Relaxed structures: NbVN2

In NbVN2, every Nb atom was replaced by Ta or W. Each began in the structure of NbVN2, and the atoms and the lattice relaxed within its symmetry.

NbVN2 (Pmm2), relaxed in LAK (VASP):
{"group": "Pmm2", "cell": {"a": 2.808, "b": 2.896, "c": 4.988}, "sites": [["N", "1a", 0, 0, 0.3468], ["N", "1b", 0, 0.5, 0.8204], ["Nb", "1d", 0.5, 0.5, 0.165], ["V", "1c", 0.5, 0, 0.6678]]}

TaVN2 (Pmm2), relaxed in LAK (VASP):
{"group": "Pmm2", "cell": {"a": 2.807, "b": 2.883, "c": 4.946}, "sites": [["N", "1a", 0, 0, 0.3383], ["N", "1b", 0, 0.5, 0.8277], ["Ta", "1d", 0.5, 0.5, 0.1638], ["V", "1c", 0.5, 0, 0.6701]]}

WVN2 (Pmm2), relaxed in LAK (VASP):
{"group": "Pmm2", "cell": {"a": 2.777, "b": 2.829, "c": 4.882}, "sites": [["N", "1a", 0, 0, 0.3381], ["N", "1b", 0, 0.5, 0.8292], ["V", "1c", 0.5, 0, 0.6711], ["W", "1d", 0.5, 0.5, 0.1616]]}

WVN2 (Pmm2), held on the lattice of NbVN2, relaxed in r2SCAN (VASP):
{"group": "Pmm2", "cell": {"a": 2.769, "b": 2.86, "c": 4.923}, "sites": [["N", "1a", 0, 0, 0.3383], ["N", "1b", 0, 0.5, 0.8292], ["V", "1c", 0.5, 0, 0.6711], ["W", "1d", 0.5, 0.5, 0.1614]]}

WVN2 (Pmm2), held on the lattice of NbVN2, relaxed in PBEsol (VASP):
{"group": "Pmm2", "cell": {"a": 2.75, "b": 2.838, "c": 4.893}, "sites": [["N", "1a", 0, 0, 0.3393], ["N", "1b", 0, 0.5, 0.8283], ["V", "1c", 0.5, 0, 0.6706], ["W", "1d", 0.5, 0.5, 0.1618]]}

WVN2 (Pmm2), held on the lattice of NbVN2, relaxed in LAK (VASP):
{"group": "Pmm2", "cell": {"a": 2.807, "b": 2.897, "c": 4.988}, "sites": [["N", "1a", 0, 0, 0.3357], ["N", "1b", 0, 0.5, 0.8317], ["V", "1c", 0.5, 0, 0.672], ["W", "1d", 0.5, 0.5, 0.1607]]}
